Relaxed structures: InGa3P3As

In InGa3P3As, every Ga atom was replaced by B or Al. Each began in the structure of InGa3P3As, and the atoms and the lattice relaxed within its symmetry.

InGa3P3As (P3m1), relaxed in SCAN+rVV10 (VASP):
{"group": "P3m1", "cell": {"a": 3.943, "c": 13.055}, "sites": [["As", "1b", "1/3", "2/3", 0.6833], ["Ga", "1b", "1/3", "2/3", 0.4952], ["Ga", "1c", "2/3", "1/3", 0.2557], ["Ga", "1c", "2/3", "1/3", 0.7486], ["In", "1b", "1/3", "2/3", 0.0025], ["P", "1b", "1/3", "2/3", 0.1972], ["P", "1c", "2/3", "1/3", 0.4376], ["P", "1c", "2/3", "1/3", 0.928]]}

InGa3P3As (P3m1), relaxed in HISS (our DFT code):
{"group": "P3m1", "cell": {"a": 3.94, "c": 13.018}, "sites": [["As", "1b", "1/3", "2/3", 0.6832], ["Ga", "1b", "1/3", "2/3", 0.4952], ["Ga", "1c", "2/3", "1/3", 0.2556], ["Ga", "1c", "2/3", "1/3", 0.748], ["In", "1b", "1/3", "2/3", 0.0027], ["P", "1b", "1/3", "2/3", 0.1976], ["P", "1c", "2/3", "1/3", 0.4375], ["P", "1c", "2/3", "1/3", 0.9282]]}

InGa3P3As (P3m1), relaxed in HSE06 (our DFT code):
{"group": "P3m1", "cell": {"a": 3.968, "c": 13.099}, "sites": [["As", "1b", "1/3", "2/3", 0.6833], ["Ga", "1b", "1/3", "2/3", 0.495], ["Ga", "1c", "2/3", "1/3", 0.2555], ["Ga", "1c", "2/3", "1/3", 0.748], ["In", "1b", "1/3", "2/3", 0.0027], ["P", "1b", "1/3", "2/3", 0.1976], ["P", "1c", "2/3", "1/3", 0.4374], ["P", "1c", "2/3", "1/3", 0.9284]]}

InGa3P3As (P3m1), relaxed in LDA (CP2K):
{"group": "P3m1", "cell": {"a": 3.921, "c": 12.972}, "sites": [["As", "1b", "1/3", "2/3", 0.683], ["Ga", "1b", "1/3", "2/3", 0.4949], ["Ga", "1c", "2/3", "1/3", 0.2557], ["Ga", "1c", "2/3", "1/3", 0.7479], ["In", "1b", "1/3", "2/3", 0.0033], ["P", "1b", "1/3", "2/3", 0.198], ["P", "1c", "2/3", "1/3", 0.4373], ["P", "1c", "2/3", "1/3", 0.9279]]}

InB3P3As (P3m1), unstable to distortion according to a learned potential, relaxed in PBEsol (our DFT code):
{"group": "P3m1", "cell": {"a": 3.178, "c": 13.888}, "sites": [["As", "1b", "1/3", "2/3", 0.6435], ["B", "1b", "1/3", "2/3", 0.494], ["B", "1c", "2/3", "1/3", 0.3037], ["B", "1c", "2/3", "1/3", 0.7017], ["In", "1b", "1/3", "2/3", 0.0645], ["P", "1b", "1/3", "2/3", 0.2561], ["P", "1c", "2/3", "1/3", 0.4465], ["P", "1c", "2/3", "1/3", 0.838]]}

InB3P3As (P3m1), unstable to distortion according to a learned potential, relaxed in SCAN+rVV10 (VASP):
{"group": "P3m1", "cell": {"a": 3.182, "c": 14.057}, "sites": [["As", "1b", "1/3", "2/3", 0.6415], ["B", "1b", "1/3", "2/3", 0.4934], ["B", "1c", "2/3", "1/3", 0.3057], ["B", "1c", "2/3", "1/3", 0.6989], ["In", "1b", "1/3", "2/3", 0.0696], ["P", "1b", "1/3", "2/3", 0.259], ["P", "1c", "2/3", "1/3", 0.4469], ["P", "1c", "2/3", "1/3", 0.833]]}

InB3P3As (P3m1), unstable to distortion according to a learned potential, relaxed in HISS (our DFT code):
{"group": "P3m1", "cell": {"a": 3.178, "c": 13.883}, "sites": [["As", "1b", "1/3", "2/3", 0.6432], ["B", "1b", "1/3", "2/3", 0.4937], ["B", "1c", "2/3", "1/3", 0.3042], ["B", "1c", "2/3", "1/3", 0.6991], ["In", "1b", "1/3", "2/3", 0.0683], ["P", "1b", "1/3", "2/3", 0.2576], ["P", "1c", "2/3", "1/3", 0.4472], ["P", "1c", "2/3", "1/3", 0.8346]]}

InB3P3As (P3m1), unstable to distortion according to a learned potential, relaxed in HSE06 (our DFT code):
{"group": "P3m1", "cell": {"a": 3.189, "c": 13.925}, "sites": [["As", "1b", "1/3", "2/3", 0.6433], ["B", "1b", "1/3", "2/3", 0.4937], ["B", "1c", "2/3", "1/3", 0.3041], ["B", "1c", "2/3", "1/3", 0.7], ["In", "1b", "1/3", "2/3", 0.0669], ["P", "1b", "1/3", "2/3", 0.2573], ["P", "1c", "2/3", "1/3", 0.4471], ["P", "1c", "2/3", "1/3", 0.8355]]}

InB3P3As (P3m1), unstable to distortion according to a learned potential, relaxed in LDA (CP2K):
{"group": "P3m1", "cell": {"a": 3.157, "c": 13.797}, "sites": [["As", "1b", "1/3", "2/3", 0.6435], ["B", "1b", "1/3", "2/3", 0.494], ["B", "1c", "2/3", "1/3", 0.3037], ["B", "1c", "2/3", "1/3", 0.7013], ["In", "1b", "1/3", "2/3", 0.0649], ["P", "1b", "1/3", "2/3", 0.2562], ["P", "1c", "2/3", "1/3", 0.4467], ["P", "1c", "2/3", "1/3", 0.8378]]}

InAl3P3As (P3m1), relaxed in HISS (our DFT code):
{"group": "P3m1", "cell": {"a": 3.957, "c": 13.019}, "sites": [["Al", "1b", "1/3", "2/3", 0.4947], ["Al", "1c", "2/3", "1/3", 0.255], ["Al", "1c", "2/3", "1/3", 0.7478], ["As", "1b", "1/3", "2/3", 0.6833], ["In", "1b", "1/3", "2/3", 0.0029], ["P", "1b", "1/3", "2/3", 0.198], ["P", "1c", "2/3", "1/3", 0.4375], ["P", "1c", "2/3", "1/3", 0.9289]]}

InAl3P3As (P3m1), held on the lattice of InGa3P3As, relaxed in r2SCAN (our DFT code):
{"group": "P3m1", "cell": {"a": 3.959, "c": 13.093}, "sites": [["Al", "1b", "1/3", "2/3", 0.495], ["Al", "1c", "2/3", "1/3", 0.2556], ["Al", "1c", "2/3", "1/3", 0.7475], ["As", "1b", "1/3", "2/3", 0.6828], ["In", "1b", "1/3", "2/3", 0.0034], ["P", "1b", "1/3", "2/3", 0.1985], ["P", "1c", "2/3", "1/3", 0.4375], ["P", "1c", "2/3", "1/3", 0.9278]]}

InAl3P3As (P3m1), held on the lattice of InGa3P3As, relaxed in PBEsol (our DFT code):
{"group": "P3m1", "cell": {"a": 3.948, "c": 13.046}, "sites": [["Al", "1b", "1/3", "2/3", 0.4945], ["Al", "1c", "2/3", "1/3", 0.2552], ["Al", "1c", "2/3", "1/3", 0.7478], ["As", "1b", "1/3", "2/3", 0.6827], ["In", "1b", "1/3", "2/3", 0.0037], ["P", "1b", "1/3", "2/3", 0.1984], ["P", "1c", "2/3", "1/3", 0.4374], ["P", "1c", "2/3", "1/3", 0.9284]]}

InAl3P3As (P3m1), held on the lattice of InGa3P3As, relaxed in SCAN+rVV10 (VASP):
{"group": "P3m1", "cell": {"a": 3.943, "c": 13.055}, "sites": [["Al", "1b", "1/3", "2/3", 0.4951], ["Al", "1c", "2/3", "1/3", 0.2558], ["Al", "1c", "2/3", "1/3", 0.7477], ["As", "1b", "1/3", "2/3", 0.6828], ["In", "1b", "1/3", "2/3", 0.0031], ["P", "1b", "1/3", "2/3", 0.1981], ["P", "1c", "2/3", "1/3", 0.4378], ["P", "1c", "2/3", "1/3", 0.9277]]}

InAl3P3As (P3m1), held on the lattice of InGa3P3As, relaxed in HISS (our DFT code):
{"group": "P3m1", "cell": {"a": 3.94, "c": 13.018}, "sites": [["Al", "1b", "1/3", "2/3", 0.4948], ["Al", "1c", "2/3", "1/3", 0.2552], ["Al", "1c", "2/3", "1/3", 0.7479], ["As", "1b", "1/3", "2/3", 0.6831], ["In", "1b", "1/3", "2/3", 0.0032], ["P", "1b", "1/3", "2/3", 0.1979], ["P", "1c", "2/3", "1/3", 0.4373], ["P", "1c", "2/3", "1/3", 0.9286]]}

InAl3P3As (P3m1), held on the lattice of InGa3P3As, relaxed in HSE06 (our DFT code):
{"group": "P3m1", "cell": {"a": 3.968, "c": 13.099}, "sites": [["Al", "1b", "1/3", "2/3", 0.4946], ["Al", "1c", "2/3", "1/3", 0.2554], ["Al", "1c", "2/3", "1/3", 0.7477], ["As", "1b", "1/3", "2/3", 0.6829], ["In", "1b", "1/3", "2/3", 0.0032], ["P", "1b", "1/3", "2/3", 0.1984], ["P", "1c", "2/3", "1/3", 0.4374], ["P", "1c", "2/3", "1/3", 0.9283]]}

InAl3P3As (P3m1), held on the lattice of InGa3P3As, relaxed in LDA (CP2K):
{"group": "P3m1", "cell": {"a": 3.921, "c": 12.973}, "sites": [["Al", "1b", "1/3", "2/3", 0.4948], ["Al", "1c", "2/3", "1/3", 0.2552], ["Al", "1c", "2/3", "1/3", 0.7477], ["As", "1b", "1/3", "2/3", 0.6828], ["In", "1b", "1/3", "2/3", 0.0038], ["P", "1b", "1/3", "2/3", 0.1985], ["P", "1c", "2/3", "1/3", 0.4372], ["P", "1c", "2/3", "1/3", 0.9281]]}
